Relaxed structures: SnGe6Si

In SnGe6Si, every Si atom was replaced by C or Pb. Each began in the structure of SnGe6Si, and the atoms and the lattice relaxed within its symmetry.

SnGe6Si (P3m1), relaxed in PBE (VASP):
{"group": "P3m1", "cell": {"a": 4.127, "c": 13.58}, "sites": [["Ge", "1a", 0, 0, 0.4023], ["Ge", "1a", 0, 0, 0.5863], ["Ge", "1a", 0, 0, 0.9221], ["Ge", "1b", "1/3", "2/3", 0.6467], ["Ge", "1c", "2/3", "1/3", 0.1555], ["Ge", "1c", "2/3", "1/3", 0.3419], ["Si", "1a", 0, 0, 0.0998], ["Sn", "1b", "1/3", "2/3", 0.8453]]}

SnGe6C (P3m1), relaxed in LDA (GPAW):
{"group": "P3m1", "cell": {"a": 3.867, "c": 12.882}, "sites": [["C", "1a", 0, 0, 0.0978], ["Ge", "1a", 0, 0, 0.3966], ["Ge", "1a", 0, 0, 0.585], ["Ge", "1a", 0, 0, 0.9455], ["Ge", "1b", "1/3", "2/3", 0.6522], ["Ge", "1c", "2/3", "1/3", 0.1391], ["Ge", "1c", "2/3", "1/3", 0.3299], ["Sn", "1b", "1/3", "2/3", 0.8539]]}

SnGe6C (P3m1), relaxed in PBE (VASP):
{"group": "P3m1", "cell": {"a": 3.977, "c": 13.222}, "sites": [["C", "1a", 0, 0, 0.0969], ["Ge", "1a", 0, 0, 0.3966], ["Ge", "1a", 0, 0, 0.5852], ["Ge", "1a", 0, 0, 0.946], ["Ge", "1b", "1/3", "2/3", 0.6518], ["Ge", "1c", "2/3", "1/3", 0.1387], ["Ge", "1c", "2/3", "1/3", 0.3304], ["Sn", "1b", "1/3", "2/3", 0.8545]]}

SnGe6Pb (P3m1), relaxed in PBE (VASP):
{"group": "P3m1", "cell": {"a": 4.266, "c": 14.165}, "sites": [["Ge", "1a", 0, 0, 0.4096], ["Ge", "1a", 0, 0, 0.5863], ["Ge", "1a", 0, 0, 0.902], ["Ge", "1b", "1/3", "2/3", 0.641], ["Ge", "1c", "2/3", "1/3", 0.1764], ["Ge", "1c", "2/3", "1/3", 0.3545], ["Pb", "1a", 0, 0, 0.0968], ["Sn", "1b", "1/3", "2/3", 0.8334]]}
